Relaxed structures: CsPbI3

In CsPbI3, every Pb atom was replaced by Ca, Sn or Ba. Each began in the structure of CsPbI3, and the atoms and the lattice relaxed within its symmetry.

CsPbI3 (Cmcm), relaxed in HSE06 (VASP):
{"group": "Cmcm", "cell": {"a": 4.79, "b": 16.201, "c": 12.305}, "sites": [["Cs", "4c", 0, 0.2533, 0.75], ["I", "4c", 0, 0.0594, 0.25], ["I", "8f", 0, 0.3669, 0.045], ["Pb", "4a", 0, 0, 0]]}

CsCaI3 (Cmcm), relaxed in PBEsol (VASP):
{"group": "Cmcm", "cell": {"a": 4.589, "b": 15.476, "c": 11.946}, "sites": [["Ca", "4a", 0, 0, 0], ["Cs", "4c", 0, 0.2531, 0.75], ["I", "4c", 0, 0.0506, 0.25], ["I", "8f", 0, 0.3663, 0.0416]]}

CsSnI3 (Cmcm), relaxed in HSE06 (VASP):
{"group": "Cmcm", "cell": {"a": 4.729, "b": 16.038, "c": 12.219}, "sites": [["Cs", "4c", 0, 0.2544, 0.75], ["I", "4c", 0, 0.0534, 0.25], ["I", "8f", 0, 0.3678, 0.0428], ["Sn", "4a", 0, 0, 0]]}

CsSnI3 (Cmcm), relaxed in PBEsol (VASP):
{"group": "Cmcm", "cell": {"a": 4.642, "b": 15.218, "c": 12.186}, "sites": [["Cs", "4c", 0, 0.2504, 0.75], ["I", "4c", 0, 0.0493, 0.25], ["I", "8f", 0, 0.3611, 0.0379], ["Sn", "4a", 0, 0, 0]]}

CsSnI3 (Cmcm), relaxed in r2SCAN (VASP):
{"group": "Cmcm", "cell": {"a": 4.72, "b": 15.707, "c": 12.304}, "sites": [["Cs", "4c", 0, 0.2518, 0.75], ["I", "4c", 0, 0.0504, 0.25], ["I", "8f", 0, 0.3644, 0.0404], ["Sn", "4a", 0, 0, 0]]}

CsBaI3 (Cmcm), relaxed in PBEsol (VASP):
{"group": "Cmcm", "cell": {"a": 4.976, "b": 16.015, "c": 12.561}, "sites": [["Ba", "4a", 0, 0, 0], ["Cs", "4c", 0, 0.2504, 0.75], ["I", "4c", 0, 0.0734, 0.25], ["I", "8f", 0, 0.3597, 0.0528]]}

CsBaI3 (Cmcm), relaxed in r2SCAN (VASP):
{"group": "Cmcm", "cell": {"a": 5.07, "b": 16.343, "c": 12.788}, "sites": [["Ba", "4a", 0, 0, 0], ["Cs", "4c", 0, 0.2509, 0.75], ["I", "4c", 0, 0.0719, 0.25], ["I", "8f", 0, 0.3609, 0.0539]]}

CsCaI3 (Cmcm), held on the lattice of CsPbI3, relaxed in HSE06 (VASP):
{"group": "Cmcm", "cell": {"a": 4.792, "b": 16.187, "c": 12.307}, "sites": [["Ca", "4a", 0, 0, 0], ["Cs", "4c", 0, 0.2562, 0.75], ["I", "4c", 0, 0.0525, 0.25], ["I", "8f", 0, 0.3725, 0.0429]]}

CsCaI3 (Cmcm), held on the lattice of CsPbI3, relaxed in PBEsol (VASP):
{"group": "Cmcm", "cell": {"a": 4.701, "b": 15.359, "c": 12.278}, "sites": [["Ca", "4a", 0, 0, 0], ["Cs", "4c", 0, 0.2531, 0.75], ["I", "4c", 0, 0.0472, 0.25], ["I", "8f", 0, 0.3668, 0.0391]]}
